Ti3TaCo8 (R3m)

This crystal was modelled from Ti3NbCo8 (R3m; itself made from TiCo2 by substitution) by replacing Nb by Ta.

How was it computed?
The geometry is from PBEsol (VASP, 450 eV cutoff) under symmetry constraints. Single-point runs followed with revPBE (GPAW). Values from the machine-learned potential PET-OMat-S follow a separate relaxation.

Computing times, on virtual CPUs of a shared server
Method | k-points | One run
PBEsol (VASP) | 8×8×8 | not given
revPBE (GPAW) | 8×8×8 | 29 min on 8 CPUs
PET-OMat-S | n/a | under 1 s on 1 CPU
One run is the wall time to compute the 12-atom cell from scratch, at fixed geometry with those k-points, plus any analysis of its bands, orbitals and charges, which differs between methods.

The spins were started parallel, and another order may lie lower.

Where are the atoms?
The crystal is trigonal (R3m). Its primitive cell in POSCAR format:
Ti3TaCo8
1.0
1.3403 -3.7917 -2.3219
0 0 -4.6438
6.7024 3.7911 2.3219
Ti Co Ta
3 8 1
Direct
0.0026 0.0026 0.0077
0.4974 0.4974 0.4922
0.373 0.373 0.1191
0.9373 0.4385 0.313
0.6876 0.6876 0.0628
0.9373 0.9373 0.313
0.4385 0.9373 0.313
0.4385 0.9355 0.8125
0.1873 0.1873 0.562
0.4385 0.4385 0.8125
0.9355 0.4385 0.8125
0.8766 0.8766 0.6299

What does the calculation predict?
Property | Method and value
Formation energy (eV/atom) | PBEsol gives −0.326, PET-OMat-S gives −0.291
Spin moment per atom (μB) | PBEsol gives 0.07, revPBE gives 0.16
Volume per atom (Å³) | PBEsol gives 11.80, PET-OMat-S gives 12.32
Bulk modulus (GPa) | PET-OMat-S gives 186

It has no band gap in PBEsol, and the states at the Fermi level are mainly Co d. In Quantum ESPRESSO, PBEsol converged to another spin state.

What is known of its stability?
At 0 K, PET-OMat-S finds no imaginary vibration in a supercell of 48 atoms.